Crystal record: GeNb3C3Sn (Pm)

This crystal was modelled from GeSi3C3Sn (Pm; itself made from SiC by substitution) by replacing Si by Nb.

VASP relaxed the cell in PBEsol, with PBE PAW potentials (C, Ge_d, Nb_sv, Sn_d), a 520 eV cutoff, Gaussian smearing of 0.1 eV. A copy was also relaxed with the machine-learned potential PET-MAD-S 1.6.

Computing times, on virtual CPUs of a shared server
Method | k-points | One run
PBEsol (VASP) | 7×11×6 | 2.9 min on 4 CPUs
PET-MAD-S 1.6 | n/a | under 1 s on 1 CPU
One run is the wall time to compute the 8-atom cell from scratch, at fixed geometry with those k-points, plus any analysis of its bands, orbitals and charges, which differs between methods.

The cell's proportions changed by 30% as it relaxed. The density of states is a broadened average over interpolated bands, and can be 20% or more from the value at the Fermi level itself. The formation energy's elemental references include diamond-cubic C.

The crystal is monoclinic (Pm). Its primitive cell in POSCAR format:
GeNb3C3Sn
1.0
6.9299 0 0.3045
0 3.4762 0
-2.0783 0 5.4772
C Nb Ge Sn
3 3 1 1
Direct
0.0319 0.5 0.4813
0.4996 0.5 0.992
0.4194 0 0.4882
0.3412 0.5 0.6292
0.4711 0 0.1601
0.8272 0.5 0.156
0.0635 0 0.0293
0.8461 0 0.564

At 0 K, PET-MAD-S 1.6 finds no imaginary vibration in a supercell of 16 atoms. In PBEsol it is unstable against its elements.

Property | PBEsol | PET-MAD-S 1.6
Formation energy (eV/atom) | 0.391 | 0.294
Volume per atom (Å³) | 16.77 | 16.94
Bulk modulus (GPa) | n/a | 103
Density of states at E_F (states/eV per atom) | 0.38 | n/a

It has no band gap in PBEsol, and the states at the Fermi level are mainly Nb d.